Relaxed structures: LuAlO3

In LuAlO3, a fraction x of the Al atoms was replaced by Ga. Every composition used one cell of 10 atoms with 2 of these sites, and the atoms and the lattice relaxed.

Lu2AlGaO6 (R3), relaxed in PBE (VASP):
{"group": "R3", "cell": {"a": 5.337, "c": 13.478}, "sites": [["Al", "3a", 0, 0, 0.6483], ["Ga", "3a", 0, 0, 0.1459], ["Lu", "3a", 0, 0, 0.3712], ["Lu", "3a", 0, 0, 0.873], ["O", "9b", 0.0048, 0.6003, 0.9119], ["O", "9b", 0.0208, 0.412, 0.4087]]}

Lu2AlGaO6 (R3), relaxed in r2SCAN (our DFT code):
{"group": "R3", "cell": {"a": 5.277, "c": 13.187}, "sites": [["Al", "3a", 0, 0, 0.6486], ["Ga", "3a", 0, 0, 0.1468], ["Lu", "3a", 0, 0, 0.3743], ["Lu", "3a", 0, 0, 0.8755], ["O", "9b", 0.0049, 0.5976, 0.9105], ["O", "9b", 0.0189, 0.4138, 0.4078]]}

Lu2AlGaO6 (R3), relaxed in PBEsol (SIESTA):
{"group": "R3", "cell": {"a": 5.303, "c": 13.144}, "sites": [["Al", "3a", 0, 0, 0.3518], ["Ga", "3a", 0, 0, 0.8542], ["Lu", "3a", 0, 0, 0.1232], ["Lu", "3a", 0, 0, 0.6246], ["O", "9b", 0.0729, 0.7337, 0.4229], ["O", "9b", 0.0801, 0.3547, 0.9258]]}

LuGaO3 (R3c), relaxed in PBE (VASP):
{"group": "R3c", "cell": {"a": 5.403, "c": 13.924}, "sites": [["Ga", "6a", 0, 0, 0.1448], ["Lu", "6a", 0, 0, 0.3661], ["O", "18b", 0.0165, 0.3983, 0.413]]}

LuGaO3 (R3c), relaxed in PBEsol (SIESTA):
{"group": "R3c", "cell": {"a": 5.365, "c": 13.59}, "sites": [["Ga", "6a", 0, 0, 0.1445], ["Lu", "6a", 0, 0, 0.3696], ["O", "18b", 0.0187, 0.4012, 0.412]]}
